Relaxed structures: Hf2S3Se

Sheets with different numbers of layers were taken from layered Hf2S3Se, stacked as in the bulk. Each sheet stands free in vacuum, and its atoms and in-plane lattice relaxed.

Hf2S3Se (Pm), relaxed in HSE06+D3 (VASP):
{"group": "Pm", "cell": {"a": 8.79, "b": 3.646, "c": 8.797, "beta": 91.75}, "sites": [["Hf", "1a", 0.0019, 0, 0.0015], ["Hf", "1a", 0.5039, 0, 0.5044], ["Hf", "1b", 0.2509, 0.5, 0.7553], ["Hf", "1b", 0.755, 0.5, 0.2506], ["S", "1a", 0.0518, 0, 0.7206], ["S", "1a", 0.451, 0, 0.7848], ["S", "1a", 0.9519, 0, 0.2844], ["S", "1b", 0.2012, 0.5, 0.0364], ["S", "1b", 0.7015, 0.5, 0.5329], ["S", "1b", 0.804, 0.5, 0.9675], ["Se", "1a", 0.5397, 0, 0.2042], ["Se", "1b", 0.2872, 0.5, 0.4574]]}

Hf2S3Se (Pm), relaxed in rVV10 (our DFT code):
{"group": "Pm", "cell": {"a": 8.741, "b": 3.701, "c": 8.751, "beta": 94.14}, "sites": [["Hf", "1a", 0.5068, 0, 0.5074], ["Hf", "1a", 0.9998, 0, 0.9994], ["Hf", "1b", 0.2506, 0.5, 0.755], ["Hf", "1b", 0.756, 0.5, 0.2517], ["S", "1a", 0.0463, 0, 0.714], ["S", "1a", 0.4558, 0, 0.7911], ["S", "1a", 0.9574, 0, 0.2883], ["S", "1b", 0.2042, 0.5, 0.0403], ["S", "1b", 0.709, 0.5, 0.5392], ["S", "1b", 0.7969, 0.5, 0.9621], ["Se", "1a", 0.5339, 0, 0.1999], ["Se", "1b", 0.2833, 0.5, 0.4517]]}

Hf2S3Se (Pm), relaxed in r2SCAN+D3(BJ) (our DFT code):
{"group": "Pm", "cell": {"a": 8.708, "b": 3.661, "c": 8.716, "beta": 93.31}, "sites": [["Hf", "1a", 0.0008, 0, 0.0004], ["Hf", "1a", 0.5052, 0, 0.5056], ["Hf", "1b", 0.2507, 0.5, 0.7551], ["Hf", "1b", 0.7554, 0.5, 0.2511], ["S", "1a", 0.0484, 0, 0.7167], ["S", "1a", 0.4538, 0, 0.7884], ["S", "1a", 0.9551, 0, 0.2868], ["S", "1b", 0.2031, 0.5, 0.0387], ["S", "1b", 0.7057, 0.5, 0.5365], ["S", "1b", 0.7998, 0.5, 0.9643], ["Se", "1a", 0.5367, 0, 0.202], ["Se", "1b", 0.2852, 0.5, 0.4545]]}

A sheet of Hf2S3Se (Pm), 1 layer, relaxed in HSE06+D3 (VASP):
12
Lattice="12.6419 0 0 0 3.6508 0 0 0 16.0646" pbc="T T F"
S 2.128 0 6.522
S 8.408 0 6.543
S 11.587 1.825 6.478
S 5.269 1.825 6.587
Hf 12.639 0 7.905
Hf 9.51 1.825 7.926
Hf 6.325 0 7.98
Hf 3.131 1.825 7.958
S 10.563 0 9.343
S 1.008 1.825 9.343
Se 4.182 0 9.58
Se 7.422 1.825 9.579

A sheet of Hf2S3Se (Pm), 1 layer, relaxed in rVV10 (our DFT code):
12
Lattice="12.8104 0 0 0 3.7055 0 0 0 16.0646" pbc="T T F"
S 2.156 0 6.506
S 8.521 0 6.522
S 11.743 1.853 6.46
S 5.338 1.853 6.568
Hf 12.806 0 7.907
Hf 9.638 1.853 7.922
Hf 6.41 0 7.97
Hf 3.172 1.853 7.955
S 10.7 0 9.359
S 1.021 1.853 9.362
Se 4.241 0 9.609
Se 7.52 1.853 9.605

A sheet of Hf2S3Se (Pm), 1 layer, relaxed in r2SCAN+D3(BJ) (our DFT code):
12
Lattice="12.6918 0 0 0 3.6701 0 0 0 16.0646" pbc="T T F"
S 2.136 0 6.521
S 8.442 0 6.544
S 11.633 1.835 6.478
S 5.29 1.835 6.587
Hf 12.688 0 7.905
Hf 9.548 1.835 7.927
Hf 6.35 0 7.979
Hf 3.143 1.835 7.957
S 10.604 0 9.344
S 1.013 1.835 9.344
Se 4.199 0 9.579
Se 7.45 1.835 9.579

A sheet of Hf2S3Se (Pm), 2 layers, relaxed in HSE06+D3 (VASP):
24
Lattice="12.6341 0 0 0 3.6478 0 0 0 22.0216" pbc="T T F"
S 2.108 0 6.411
S 8.416 0 6.428
S 5.258 1.824 6.45
S 11.584 1.824 6.39
Hf 6.319 0 7.84
Hf 12.629 0 7.822
Hf 3.127 1.824 7.835
Hf 9.504 1.824 7.825
S 1.02 1.824 9.25
S 10.548 0 9.251
Se 4.185 0 9.445
Se 7.401 1.824 9.446
S 2.089 0 12.606
S 8.431 0 12.599
S 5.265 1.824 12.569
S 11.571 1.824 12.636
Hf 6.31 0 13.999
Hf 12.632 0 14.024
Hf 3.181 1.824 13.999
Hf 9.443 1.824 14.024
S 4.226 0 15.422
S 7.331 1.824 15.429
Se 10.502 0 15.64
Se 1.085 1.824 15.632

A sheet of Hf2S3Se (Pm), 2 layers, relaxed in rVV10 (our DFT code):
24
Lattice="12.8077 0 0 0 3.704 0 0 0 22.0216" pbc="T T F"
S 2.124 0 6.495
S 8.546 0 6.506
S 5.325 1.852 6.512
S 11.751 1.852 6.491
Hf 6.408 0 7.907
Hf 12.802 0 7.947
Hf 3.169 1.852 7.921
Hf 9.637 1.852 7.93
S 10.686 0 9.388
S 1.044 1.852 9.387
Se 4.25 0 9.558
Se 7.491 1.852 9.56
S 2.124 0 12.478
S 8.54 0 12.484
S 5.343 1.852 12.465
S 11.724 1.852 12.497
Hf 6.396 0 13.919
Hf 12.806 0 13.895
Hf 3.223 1.852 13.9
Hf 9.575 1.852 13.917
S 4.275 0 15.347
S 7.439 1.852 15.358
Se 1.089 1.852 15.549
Se 10.655 0 15.561

A sheet of Hf2S3Se (Pm), 2 layers, relaxed in r2SCAN+D3(BJ) (our DFT code):
24
Lattice="12.6817 0 0 0 3.6665 0 0 0 22.0216" pbc="T T F"
S 2.108 0 6.499
S 8.458 0 6.515
S 5.275 1.833 6.525
S 11.633 1.833 6.491
Hf 6.343 0 7.912
Hf 12.677 0 7.927
Hf 3.138 1.833 7.916
Hf 9.541 1.833 7.92
S 10.584 0 9.353
S 1.032 1.833 9.351
Se 4.205 0 9.522
Se 7.42 1.833 9.525
S 2.1 0 12.513
S 8.46 0 12.512
S 5.288 1.833 12.489
S 11.612 1.833 12.537
Hf 6.333 0 13.92
Hf 12.679 0 13.925
Hf 3.192 1.833 13.912
Hf 9.48 1.833 13.933
S 4.238 0 15.339
S 7.362 1.833 15.348
Se 10.544 0 15.547
Se 1.083 1.833 15.538
